Magnetic moments of TlNb2VO8 (C2/c)

The starting structure is that of LiCrW2O8 (C2/c), with Cr replaced by V, Li replaced by Tl, and W replaced by Nb.

VASP relaxed the atoms and the lattice in PBE+U, with PBE PAW potentials (O, V_pv, Nb_pv, Tl_d), a 520 eV cutoff, Gaussian smearing of 0.05 eV, U = 3.25 eV on V d and 3×3×5 k-points along the computed cell's own vectors. r2SCAN was run once at that geometry, with no U, from the same starting spins. The spins are collinear and spin–orbit coupling is left out, so no moment has an orbital part. An atom's moment is the part within a sphere round it, so the atoms' moments needn't add up to the cell's. In a test, such moments on V to Ni lay typically 0.2 to 0.4 μB from measured ordered moments. In a test, a search of spin orders like the one below ended with antiparallel spins for three in four known antiferromagnets, and with parallel ones for seven in eight ferromagnets.

Computing times, on virtual CPUs of a shared server
Method | k-points | Work | Runs | Total CPU time
PBE+U (VASP) | 3×3×5 | 1 cell of 24 atoms, relaxed | 5 | 2.7 h
r2SCAN (VASP) | 3×3×5 | 1 cell of 24 atoms, fixed geometry | 1 | 64 min
A total includes any relaxation, mostly from another method's geometry, and further runs for band edges, spin states, other properties or references, whose cells and meshes can differ.

The PBE+U formation energy is against the pure elements, each relaxed by the same method but with no U on V. It includes the fitted corrections of Wang et al. (2021) that the Materials Project uses: −0.687 eV for each O and −1.700 eV for each V. In a test on known compounds, such values lay typically 0.05 eV per atom from measured enthalpies, and over 0.18 in one case of ten. It doesn't show whether the crystal is stable against other compounds.

The crystal is monoclinic (C2/c). Its 24-atom cell in fractional coordinates:
a, b, c = 7.597, 7.597, 5.2 Å; α, β, γ = 90.38°, 90.38°, 100.41°
O 0.4247 0.3062 0.4023
O 0.6938 0.5753 0.0977
O 0.5753 0.6938 0.5977
O 0.3062 0.4247 0.9023
O 0.5713 0.2011 0.9161
O 0.7989 0.4287 0.5839
O 0.4287 0.7989 0.0839
O 0.2011 0.5713 0.4161
O 0.8937 0.8111 0.4759
O 0.1889 0.1063 0.0241
O 0.1063 0.1889 0.5241
O 0.8111 0.8937 0.9759
O 0.0756 0.678 0.894
O 0.322 0.9244 0.606
O 0.9244 0.322 0.106
O 0.678 0.0756 0.394
V 0.6736 0.3264 0.25
V 0.3264 0.6736 0.75
Nb 0.357 0.1716 0.7259
Nb 0.8284 0.643 0.7741
Nb 0.643 0.8284 0.2741
Nb 0.1716 0.357 0.2259
Tl 0.8592 0.1408 0.75
Tl 0.1408 0.8592 0.25

Spin moments in μB, in the same order of atoms:
PBE+U: −0.02 −0.02 0.02 0.02 −0.01 −0.01 0.01 0.01 0.00 0.00 0.00 0.00 0.02 0.02 −0.02 −0.02 1.85 −1.85 0.02 0.02 −0.02 −0.02 0.02 −0.02
r2SCAN: −0.02 −0.02 0.02 0.02 −0.01 −0.01 0.01 0.01 −0.01 −0.01 0.01 0.01 0.02 0.02 −0.02 −0.02 1.76 −1.76 0.02 0.02 −0.02 −0.02 0.03 −0.03

Net spin moment of the 24-atom cell: PBE+U gives 0.00 μB, r2SCAN gives 0.00 μB
Formation energy: PBE+U gives −2.539 eV/atom
Volume: PBE+U gives 12.30 Å³ per atom

In PBE+U the state given has antiparallel spins that cancel, and a gap at the computed k-points. Its spins started with sizes of 3 μB on V. The crystal was first relaxed from a start with parallel spins, and one other pattern of signs was then tried at that geometry. That lay 2 meV per atom of V below the first state, so it was relaxed in its turn and is the one given. The first had parallel spins, with a net moment of 4.00 μB for this cell. So small a difference leaves the true order open. The relaxation kept the symmetry of the atoms and their starting spins. Any distortions of under 0.02 Å were then averaged out.